Crystal record: Ti8Ni2AgPd (I4/mmm)

Ti8Ni2AgPd was built from Ti4NiCu (P4/mmm) by replacing Cu by Pd, then replacing 50% of the Pd by Ag in an ordered pattern.

Method
We optimised the atoms and lattice with plane-wave r2SCAN, keeping the symmetry. For comparison we relaxed it with the hybrid HSE06 and PBEsol.

Computing times, on virtual CPUs of a shared Intel Xeon server
Method | k-points | One run
r2SCAN | 8×8×8 | 2.5 min on 2 CPUs
PBEsol | 8×8×8 | 3 min on 1 CPU
r2SCAN+rVV10 | 8×8×8 | 3.2 min on 1 CPU
HSE06 | 8×8×8 | 3.8 min on 16 CPUs
HSE03 | 8×8×8 | 3 min on 16 CPUs
One run is the wall time to compute the 12-atom cell from scratch, at fixed geometry with those k-points, plus any analysis of its bands, orbitals and charges, which differs between methods.

The properties listed below are for a state with no moment on Ni. HSE06 tends to make a metal's bands too wide and its moments too large, so a GGA is often nearer to measurement. The density of states is a broadened average over interpolated bands, and can be 20% or more from the value at the Fermi level itself.

Structure
The crystal is tetragonal (I4/mmm). Its primitive cell in fractional coordinates:
a, b, c = 4.206, 4.206, 10.929 Å; α, β, γ = 101.09°, 101.09°, 90°
Ti 0.16 0.16 0.3201
Ti 0.66 0.66 0.3201
Ti 0.3399 0.3399 0.6799
Ti 0.84 0.84 0.6799
Ti 0.0729 0.5729 0.1457
Ti 0.5726 0.0726 0.1452
Ti 0.4271 0.9271 0.8543
Ti 0.9274 0.4274 0.8548
Ni 0 0 0
Ni 0.5 0.5 0
Ag 0.25 0.75 0.5
Pd 0.75 0.25 0.5

Properties
Property | r2SCAN | HSE06 | PBEsol
Formation energy (eV/atom) | −0.267 | −0.267 | −0.284
Volume per atom (Å³) | 15.50 | 15.46 | 15.12
Bulk modulus (GPa) | n/a | n/a | 147
Density of states within 0.4 eV of E_F (states/eV per atom) | 0.73 | 0.50 | 0.79
Shear modulus (GPa) | n/a | n/a | 59
Debye temperature from elasticity (K) | n/a | n/a | 404

It has no band gap in r2SCAN, and the states at the Fermi level are mainly Ti d. It has none in HSE06 or HSE03 either. The force field EAM disagrees on the shear modulus, giving 34 GPa.

Stability
At 0 K, r2SCAN finds no imaginary vibration at the zone centre. Its r2SCAN energy of mixing from Ti4NiPd and Ti4NiAg in the P4/mmm structure is +9 meV/atom.